Relaxed structures: AuBiO2

In AuBiO2, a fraction x of the Au atoms was replaced by Ag. Every composition used one cell of 8 atoms with 2 of these sites, and the atoms and the lattice relaxed.

AuBiO2 (C2/m), relaxed in r2SCAN+D4:
{"group": "C2/m", "cell": {"a": 12.09, "b": 3.576, "c": 6.696, "beta": 99.27}, "sites": [["Au", "2a", 0, 0, 0], ["Au", "2d", 0, 0.5, 0.5], ["Bi", "4i", 0.2366, 0, 0.7382], ["O", "4i", 0.1644, 0, 0.1214], ["O", "4i", 0.1655, 0.5, 0.5061]]}

AgAuBi2O4 (C2/m), relaxed in PBEsol:
{"group": "C2/m", "cell": {"a": 12.206, "b": 3.557, "c": 6.631, "beta": 99.61}, "sites": [["Ag", "2a", 0, 0, 0], ["Au", "2d", 0, 0.5, 0.5], ["Bi", "4i", 0.235, 0, 0.7414], ["O", "4i", 0.1628, 0.5, 0.5019], ["O", "4i", 0.1677, 0, 0.1099]]}

AgAuBi2O4 (C2/m), relaxed in r2SCAN+D4:
{"group": "C2/m", "cell": {"a": 12.235, "b": 3.526, "c": 6.695, "beta": 98.63}, "sites": [["Ag", "2a", 0, 0, 0], ["Au", "2d", 0, 0.5, 0.5], ["Bi", "4i", 0.2369, 0, 0.7399], ["O", "4i", 0.1632, 0.5, 0.5006], ["O", "4i", 0.1669, 0, 0.1198]]}

AgAuBi2O4 (C2/m), relaxed in HSE06:
{"group": "C2/m", "cell": {"a": 12.309, "b": 3.553, "c": 6.842, "beta": 98.64}, "sites": [["Ag", "2a", 0, 0, 0], ["Au", "2d", 0, 0.5, 0.5], ["Bi", "4i", 0.2442, 0, 0.7363], ["O", "4i", 0.1628, 0.5, 0.5029], ["O", "4i", 0.1645, 0, 0.1279]]}

AgBiO2 (C2/m), relaxed in r2SCAN:
{"group": "C2/m", "cell": {"a": 12.486, "b": 3.522, "c": 6.771, "beta": 97.27}, "sites": [["Ag", "2a", 0, 0, 0], ["Ag", "2d", 0, 0.5, 0.5], ["Bi", "4i", 0.2458, 0, 0.7359], ["O", "4i", 0.1574, 0, 0.1372], ["O", "4i", 0.165, 0.5, 0.5128]]}

AgBiO2 (C2/m), relaxed in r2SCAN+D4:
{"group": "C2/m", "cell": {"a": 12.432, "b": 3.504, "c": 6.708, "beta": 97.1}, "sites": [["Ag", "2a", 0, 0, 0], ["Ag", "2d", 0, 0.5, 0.5], ["Bi", "4i", 0.2436, 0, 0.7374], ["O", "4i", 0.1585, 0, 0.1342], ["O", "4i", 0.165, 0.5, 0.5119]]}
